Relaxed structures: AgBiW2O8

One point defect at a time was put into AgBiW2O8: O interstitial; Li interstitial; H interstitial. The perfect cell has 24 atoms. Its lattice was held, and the atoms relaxed.

AgBiW2O8 (I-4), relaxed in PBEsol:
{"group": "I-4", "cell": {"a": 5.29, "c": 11.358}, "sites": [["Ag", "2a", 0, 0, 0], ["Bi", "2c", 0, 0.5, 0.25], ["O", "8g", 0.15, 0.2371, 0.4109], ["O", "8g", 0.1612, 0.7372, 0.8347], ["W", "2b", 0, 0, 0.5], ["W", "2d", 0, 0.5, 0.75]]}

A neutral O interstitial in AgBiW2O8 (I-4), 24-atom cell, relaxed in r2SCAN:
25
Lattice="2.6557 2.6557 -5.7335 2.6557 2.6557 5.7335 5.3114 -5.3114 0" pbc="T T T"
O 3.613 1.057 -4.093
O 7.352 -1.328 -3.427
W 7.945 0.033 -2.46
O 1.594 0.725 -2.07
O 6.394 0.943 -2.087
O 3.878 -0.926 -2.011
O 9.558 -0.574 -1.748
O 3.709 2.075 -1.069
O 7.317 -0.883 -0.69
O 5.869 -2.712 -0.479
Ag 5.504 -4.97 -0.086
Ag 5.293 -0.651 -0.053
W 7.833 -2.607 0.043
W 7.676 2.686 0.106
O 3.439 -1.393 0.831
O 1.917 1.194 0.896
O 7.12 1.303 1.153
O 8.802 -1.73 1.273
O 4.476 1.076 1.895
O 6.142 -1.483 2.103
W 5.345 2.487 2.626
Bi 7.849 -0.155 2.855
Bi 2.631 0.062 2.908
O 6.058 -0.864 4.696
O 3.811 0.785 4.762

A neutral O interstitial in AgBiW2O8 (I-4), 24-atom cell, relaxed in PBEsol:
25
Lattice="2.6452 2.6452 -5.6789 2.6452 2.6452 5.6789 5.2904 -5.2904 0" pbc="T T T"
O 3.648 1.108 -4.025
O 7.285 -1.39 -3.306
W 7.912 0.038 -2.405
O 1.568 0.659 -2.087
O 6.353 0.949 -2.087
O 3.865 -0.941 -1.967
O 9.5 -0.583 -1.648
O 3.613 2.085 -1.126
O 7.258 -0.805 -0.593
O 5.835 -2.688 -0.542
Ag 5.495 -4.976 -0.106
Ag 5.26 -0.643 0.006
W 7.785 -2.567 0.051
W 7.647 2.706 0.094
O 3.435 -1.337 0.822
O 1.878 1.2 0.882
O 7.066 1.364 1.172
O 3.564 3.562 1.234
O 4.496 1.035 1.807
O 6.157 -1.585 2.045
W 5.361 2.448 2.561
Bi 7.94 -0.15 2.849
Bi 2.592 0.057 2.838
O 6.006 -0.873 4.626
O 3.762 0.79 4.721

A neutral Li interstitial in AgBiW2O8 (I-4), 24-atom cell, relaxed in r2SCAN:
25
Lattice="2.6557 2.6557 -5.7335 2.6557 2.6557 5.7335 5.3114 -5.3114 0" pbc="T T T"
O 3.549 1.197 -3.855
O 7.159 -1.167 -3.647
Bi 5.305 2.656 -2.797
W 7.96 0 -2.507
O 3.858 -0.922 -1.922
O 1.44 0.922 -1.922
O 9.251 -1.009 -1.702
O 6.67 1.009 -1.702
O 3.989 1.822 -1.078
O 6.705 -1.737 -0.968
W 7.845 2.555 -0.108
W 2.765 2.757 -0.108
Ag 0.123 -0.044 0.053
Ag 5.176 0.044 0.053
Li 5.305 -2.655 0.535
O 3.449 -1.569 0.84
O 1.849 1.569 0.84
O 8.769 -1.344 1.032
O 7.152 1.345 1.032
O 4.405 1.459 1.878
O 6.106 -1.488 2.086
Bi 7.96 0 2.765
W 5.305 2.656 2.86
O 3.964 0.834 4.655
O 6.56 -0.918 4.766

A neutral H interstitial in AgBiW2O8 (I-4), 24-atom cell, spin-polarized, relaxed in r2SCAN:
25
Lattice="2.6557 2.6557 -5.7335 2.6557 2.6557 5.7335 5.3114 -5.3114 0" pbc="T T T"
O 3.449 0.932 -4.189
O 7.071 -1.366 -3.716
W 7.837 0.038 -2.856
O 3.991 -0.755 -2.033
O 1.528 0.926 -2.032
O 6.698 1.016 -1.857
O 9.078 -0.668 -1.823
O 6.598 -1.876 -0.99
O 3.878 1.942 -1.019
O 3.891 -3.182 -0.744
H 4.626 -2.645 -0.399
W 7.878 -2.681 -0.041
Ag 5.184 -0.033 -0.049
W 7.584 2.777 0.184
O 1.823 1.318 0.929
O 8.692 -1.476 1.029
O 7.116 1.184 0.987
O 3.395 -1.444 1.218
O 6.1 -1.471 1.868
O 4.394 1.203 1.937
Bi 7.957 -0.026 2.653
Bi 2.688 -0.004 2.809
W 5.277 2.537 2.776
O 4.093 1.007 4.582
Ag 7.87 -2.586 5.666
